Relaxed structures: Sr2Rh4BiSb3

In Sr2Rh4BiSb3, one Sb atom in 9 (5-fold site) was replaced by As, Cd or Sn. All runs used one cell of 30 atoms, in which the atoms and the lattice relaxed.

Sr2Rh4BiSb3 (C222), relaxed in PBEsol:
{"group": "C222", "cell": {"a": 6.423, "b": 6.443, "c": 10.671}, "sites": [["Bi", "2c", 0, 0.5, 0.5], ["Rh", "2a", 0, 0, 0], ["Rh", "2b", 0, 0.5, 0], ["Rh", "4k", 0.25, 0.25, 0.367], ["Sb", "2d", 0, 0, 0.5], ["Sb", "4k", 0.25, 0.25, 0.1252], ["Sr", "4k", 0.25, 0.25, 0.7548]]}

Sr2Rh4BiSb3 (C222), relaxed in r2SCAN:
{"group": "C222", "cell": {"a": 6.499, "b": 6.559, "c": 10.614}, "sites": [["Bi", "2c", 0, 0.5, 0.5], ["Rh", "2a", 0, 0, 0], ["Rh", "2b", 0, 0.5, 0], ["Rh", "4k", 0.25, 0.25, 0.631], ["Sb", "2d", 0, 0, 0.5], ["Sb", "4k", 0.25, 0.25, 0.8766], ["Sr", "4k", 0.25, 0.25, 0.245]]}

Sr2Rh4BiSb3 (C222), relaxed in HISS (doubtful: it relaxed to a cell whose proportions differ from the given one's by over 8%):
{"group": "C222", "cell": {"a": 6.329, "b": 6.761, "c": 10.324}, "sites": [["Bi", "2c", 0, 0.5, 0.5], ["Rh", "2a", 0, 0, 0], ["Rh", "2b", 0, 0.5, 0], ["Rh", "4k", 0.25, 0.25, 0.3735], ["Sb", "2d", 0, 0, 0.5], ["Sb", "4k", 0.25, 0.25, 0.1201], ["Sr", "4k", 0.25, 0.25, 0.7532]]}

Sr2Rh4BiSb3 (C222), relaxed in HSE06:
{"group": "C222", "cell": {"a": 6.35, "b": 6.734, "c": 10.431}, "sites": [["Bi", "2c", 0, 0.5, 0.5], ["Rh", "2a", 0, 0, 0], ["Rh", "2b", 0, 0.5, 0], ["Rh", "4k", 0.25, 0.25, 0.3711], ["Sb", "2d", 0, 0, 0.5], ["Sb", "4k", 0.25, 0.25, 0.1211], ["Sr", "4k", 0.25, 0.25, 0.7537]]}

As substituting for Sb (5-fold site) in Sr2Rh4BiSb3 (C222), 1 in 9, relaxed in PBEsol:
30
Lattice="4.4761 4.4769 0 -9.1785 4.7031 0 0 0 10.5281" pbc="T T T"
Rh -4.627 4.628 0.001
Rh -2.389 6.866 0.001
Sb 2.2 4.515 1.325
Sb -2.316 4.554 1.266
Sb -6.938 4.701 1.266
Sr -0.038 2.276 2.601
Sr -4.587 2.351 2.556
Sr -4.667 6.905 2.556
Rh -2.346 4.585 3.85
Rh -6.908 4.671 3.85
Rh 2.2 4.515 3.896
Bi -2.31 2.322 5.293
Sb -4.627 4.628 5.261
Sb -0.08 4.553 5.291
Sb -9.174 4.702 5.291
Bi -6.944 6.933 5.293
Bi -2.389 6.866 5.259
Rh -0.038 2.276 6.75
Rh -4.599 2.361 6.691
Rh -4.655 6.894 6.691
Sr 2.2 4.515 7.958
Sr -2.34 4.582 7.977
Sr -6.914 4.674 7.977
As -0.038 2.276 9.163
Sb -0.066 6.784 9.277
Sb -4.712 6.948 9.277
Rh -0.042 0.159 10.458
Rh -2.151 2.271 10.459
Rh 2.075 2.282 10.459
Rh -0.034 4.394 10.458

As substituting for Sb (5-fold site) in Sr2Rh4BiSb3 (C222), 1 in 9, relaxed in r2SCAN:
30
Lattice="4.5475 4.5488 0 -9.2831 4.7369 0 0 0 10.5023" pbc="T T T"
Rh -4.673 4.674 -0.001
Rh -2.399 6.949 0
Sb -2.339 4.611 1.254
Sb 2.242 4.58 1.295
Sb -7.007 4.737 1.254
Sr -0.031 2.306 2.587
Sr -0.09 6.914 2.553
Sr -4.709 6.983 2.553
Rh -2.362 4.635 3.862
Rh 2.242 4.58 3.894
Rh -6.983 4.713 3.862
Bi -2.399 6.949 5.246
Sb 0.003 0.002 5.276
Bi -2.332 2.342 5.28
Bi 2.269 2.27 5.28
Sb -0.066 4.609 5.276
Sb -4.673 4.674 5.251
Rh -0.031 2.306 6.72
Rh -4.65 2.373 6.656
Rh -4.696 6.975 6.656
Sr 2.242 4.58 7.944
Sr -2.358 4.635 7.955
Sr -6.988 4.713 7.955
As -0.031 2.306 9.162
Sb -0.049 6.874 9.265
Sb -4.75 7.023 9.265
Rh -0.032 0.162 10.434
Rh -2.169 2.302 10.434
Rh 2.106 2.309 10.434
Rh -0.03 4.449 10.434

As substituting for Sb (5-fold site) in Sr2Rh4BiSb3 (C222), 1 in 9, relaxed in HSE06:
30
Lattice="4.4617 4.4623 0 -9.3346 4.8733 0 0 0 10.4074" pbc="T T T"
Rh -4.736 4.736 0
Sb -2.391 4.622 1.204
Sb -7.081 4.85 1.204
Sb 2.162 4.531 1.312
Sr -4.67 2.441 2.54
Sr -4.802 7.032 2.54
Sr -0.069 2.3 2.582
Rh -2.429 4.664 3.821
Rh -7.043 4.809 3.821
Rh 2.162 4.531 3.894
Bi -2.365 2.383 5.232
Sb -0.146 4.602 5.232
Sb -4.736 4.736 5.197
Sb -9.325 4.871 5.232
Bi -2.505 6.967 5.198
Bi -7.106 7.09 5.232
Rh -0.069 2.3 6.648
Rh -4.674 2.446 6.592
Rh -4.798 7.026 6.592
Sr 2.162 4.531 7.85
Sr -2.437 4.67 7.87
Sr -7.035 4.802 7.87
As -0.069 2.3 9.085
Sb -0.157 6.854 9.207
Sb -4.853 7.081 9.207
Rh -0.069 0.166 10.338
Rh -2.199 2.299 10.34
Rh 2.061 2.301 10.34
Rh -0.068 4.434 10.338
Rh -2.505 6.967 10.405

Cd substituting for Sb (5-fold site) in Sr2Rh4BiSb3 (C222), 1 in 9, relaxed in PBEsol:
30
Lattice="4.6176 4.6143 0 -9.2057 4.5848 0 0 0 10.4739" pbc="T T T"
Rh -2.483 2.334 0.027
Rh -4.598 4.595 0.022
Rh -0.026 4.788 0.026
Rh -6.713 6.856 0.027
Rh -2.289 6.902 0.02
Rh -4.552 9.016 0.026
Sb 2.314 4.609 1.22
Sb -6.901 4.588 1.309
Sb -2.295 4.601 1.309
Sr 0.005 2.302 2.516
Sr -4.595 6.9 2.56
Sr 0.016 6.904 2.56
Rh 2.314 4.609 3.813
Rh -6.91 4.597 3.883
Rh -2.286 4.592 3.883
Bi -2.294 2.28 5.22
Bi 2.304 2.325 5.22
Sb -4.598 4.595 5.241
Sb 0.022 4.601 5.218
Sb 4.606 4.618 5.218
Bi -2.289 6.902 5.243
Rh 0.005 2.302 6.56
Rh -4.607 6.912 6.585
Rh 0.028 6.891 6.585
Sr -6.945 4.632 7.918
Sr -2.251 4.557 7.918
Sr 2.314 4.609 7.978
Sb -4.678 2.369 9.137
Sb -4.518 6.821 9.137
Cd 0.005 2.302 9.307

Cd substituting for Sb (5-fold site) in Sr2Rh4BiSb3 (C222), 1 in 9, relaxed in r2SCAN:
30
Lattice="4.6715 4.6685 0 -9.3348 4.6604 0 0 0 10.4495" pbc="T T T"
Rh -2.543 2.369 0.031
Rh -4.666 4.663 0.018
Rh -0.035 4.875 0.029
Rh -6.789 6.957 0.031
Rh -2.33 6.997 0.015
Rh -4.626 9.12 0.029
Sb 2.337 4.667 1.198
Sb -7.002 4.663 1.287
Sb -2.33 4.664 1.287
Sr 0.001 2.333 2.519
Sr -4.668 6.999 2.554
Sr 0.007 6.996 2.554
Rh 2.337 4.667 3.827
Rh -7.012 4.673 3.888
Rh -2.32 4.653 3.888
Bi -2.331 2.314 5.215
Bi 2.334 2.352 5.215
Sb -4.666 4.663 5.224
Sb 0.015 4.663 5.212
Sb 4.66 4.671 5.212
Bi -2.33 6.997 5.222
Rh 0.001 2.333 6.522
Rh -4.671 7.006 6.551
Rh 0.01 6.989 6.551
Sr -2.29 4.624 7.899
Sr -7.042 4.702 7.899
Sr 2.337 4.667 7.956
Sb -4.746 2.41 9.124
Sb -4.586 6.916 9.124
Cd 0.001 2.333 9.31

Cd substituting for Sb (5-fold site) in Sr2Rh4BiSb3 (C222), 1 in 9, relaxed in HSE06:
30
Lattice="4.8405 4.8401 0 -9.2505 4.4093 0 0 0 10.2205" pbc="T T T"
Rh -2.511 2.267 0.037
Rh -4.554 4.553 0.033
Rh 0.155 4.93 0.032
Rh -6.597 6.839 0.037
Rh -2.133 6.973 0.028
Rh -4.421 9.015 0.032
Sb -6.947 4.523 1.172
Sb -2.16 4.582 1.172
Sb 2.492 4.768 1.208
Sr -4.628 2.209 2.501
Sr 0.072 2.348 2.507
Sr -4.479 6.897 2.501
Rh -6.913 4.496 3.802
Rh -2.194 4.61 3.802
Rh 2.492 4.768 3.821
Bi -2.285 2.269 5.114
Bi 2.429 2.428 5.114
Sb -4.554 4.553 5.09
Sb 0.15 4.704 5.11
Bi -2.133 6.973 5.08
Sb -4.416 9.242 5.11
Rh 0.072 2.348 6.331
Rh -4.641 2.216 6.378
Rh -4.466 6.89 6.378
Sr -6.947 4.519 7.712
Sr -2.16 4.586 7.712
Sr 2.492 4.768 7.773
Sb -4.716 2.3 8.955
Sb -4.391 6.806 8.955
Cd 0.072 2.348 9.15

Sn substituting for Sb (5-fold site) in Sr2Rh4BiSb3 (C222), 1 in 9, relaxed in PBEsol:
30
Lattice="4.5853 4.5865 0 -9.1066 4.5226 0 0 0 10.6161" pbc="T T T"
Rh -2.322 2.282 0.012
Rh -4.543 4.544 0.002
Rh 0.011 4.616 0.01
Rh -6.763 6.806 0.012
Rh -2.25 6.837 0.002
Rh -4.511 9.058 0.01
Sb -6.821 4.529 1.331
Sb -2.264 4.559 1.331
Sb 2.303 4.576 1.309
Sr 0.011 2.283 2.585
Sr -4.533 6.828 2.602
Sr 0.033 6.846 2.602
Rh -6.828 4.535 3.909
Rh -2.257 4.553 3.909
Rh 2.303 4.576 3.891
Sb -0.004 0.002 5.305
Bi -2.266 2.268 5.303
Bi 2.287 2.298 5.303
Sb -4.543 4.544 5.305
Sb 0.025 4.564 5.305
Bi -2.25 6.837 5.309
Rh -4.547 2.259 6.703
Rh 0.011 2.283 6.712
Rh -4.539 6.829 6.703
Sr -6.831 4.538 8.006
Sr -2.255 4.55 8.006
Sr 2.303 4.576 8.024
Sb -4.572 2.281 9.278
Sn 0.011 2.283 9.335
Sb -4.513 6.807 9.278

Sn substituting for Sb (5-fold site) in Sr2Rh4BiSb3 (C222), 1 in 9, relaxed in r2SCAN:
30
Lattice="4.6194 4.6206 0 -9.2686 4.6503 0 0 0 10.5639" pbc="T T T"
Rh -2.371 2.329 0.01
Rh -4.639 4.64 0.002
Rh -0.019 4.681 0.008
Rh -6.908 6.952 0.01
Rh -2.33 6.951 0.003
Rh -4.64 9.22 0.008
Sb -6.952 4.643 1.305
Sb -2.327 4.638 1.305
Sb 2.305 4.626 1.284
Sr -0.005 2.315 2.578
Sr -0.013 6.943 2.587
Sr -4.646 6.958 2.587
Rh -6.958 4.648 3.909
Rh -2.321 4.633 3.909
Rh 2.305 4.626 3.895
Sb -0.003 0.002 5.28
Bi -2.316 2.316 5.279
Bi 2.306 2.314 5.279
Sb -4.639 4.64 5.279
Sb -0.007 4.629 5.28
Bi -2.33 6.951 5.281
Rh -4.63 2.323 6.651
Rh -0.005 2.315 6.658
Rh -4.648 6.957 6.651
Sr -6.958 4.649 7.97
Sr -2.32 4.632 7.97
Sr 2.305 4.626 7.983
Sb -4.652 2.343 9.252
Sn -0.005 2.315 9.305
Sb -4.627 6.938 9.252

Sn substituting for Sb (5-fold site) in Sr2Rh4BiSb3 (C222), 1 in 9, relaxed in HISS:
30
Lattice="4.7917 4.793 0 -9.1275 4.3372 0 0 0 10.2882" pbc="T T T"
Rh -2.314 2.232 0.01
Rh -4.488 4.489 0.006
Rh 0.164 4.711 0.009
Rh -6.662 6.746 0.01
Rh -2.092 6.886 0.005
Rh -4.348 9.06 0.009
Sb -6.823 4.429 1.22
Sb -2.152 4.55 1.22
Sb 2.472 4.717 1.248
Sr -4.566 2.172 2.533
Sr 0.076 2.321 2.536
Sr -4.41 6.806 2.533
Rh -6.817 4.423 3.845
Rh -2.159 4.555 3.845
Rh 2.472 4.717 3.863
Sb 0 0.002 5.149
Sb -4.488 4.489 5.131
Sb 0.152 4.639 5.149
Bi -2.092 6.886 5.125
Bi -2.24 2.244 5.15
Bi 2.392 2.397 5.15
Rh -4.568 2.171 6.422
Rh 0.076 2.321 6.45
Rh -4.407 6.807 6.422
Sr -6.809 4.412 7.74
Sr -2.167 4.566 7.74
Sr 2.472 4.717 7.762
Sb -4.591 2.197 9.033
Sb -4.385 6.781 9.033
Sn 0.076 2.321 9.112

Sn substituting for Sb (5-fold site) in Sr2Rh4BiSb3 (C222), 1 in 9, relaxed in HSE06:
30
Lattice="4.7633 4.7657 0 -9.1316 4.3709 0 0 0 10.4162" pbc="T T T"
Rh -2.311 2.243 0.01
Rh -4.5 4.503 0.007
Rh 0.14 4.695 0.008
Rh -6.689 6.762 0.01
Rh -2.118 6.885 0.006
Rh -4.377 9.075 0.008
Sb -6.827 4.447 1.253
Sb -2.173 4.558 1.253
Sb 2.447 4.7 1.272
Sr -4.567 2.188 2.561
Sr 0.066 2.317 2.562
Sr -4.432 6.817 2.561
Rh -6.824 4.445 3.868
Rh -2.176 4.56 3.868
Rh 2.447 4.7 3.879
Sb -0.001 0.001 5.21
Bi -2.248 2.25 5.21
Bi 2.379 2.384 5.21
Sb -4.5 4.503 5.198
Sb 0.133 4.633 5.21
Bi -2.118 6.885 5.194
Rh -4.568 2.187 6.534
Rh 0.066 2.317 6.547
Rh -4.432 6.818 6.534
Sr -6.818 4.437 7.842
Sr -2.182 4.568 7.842
Sr 2.447 4.7 7.86
Sb -4.589 2.21 9.138
Sb -4.411 6.795 9.138
Sn 0.066 2.317 9.202
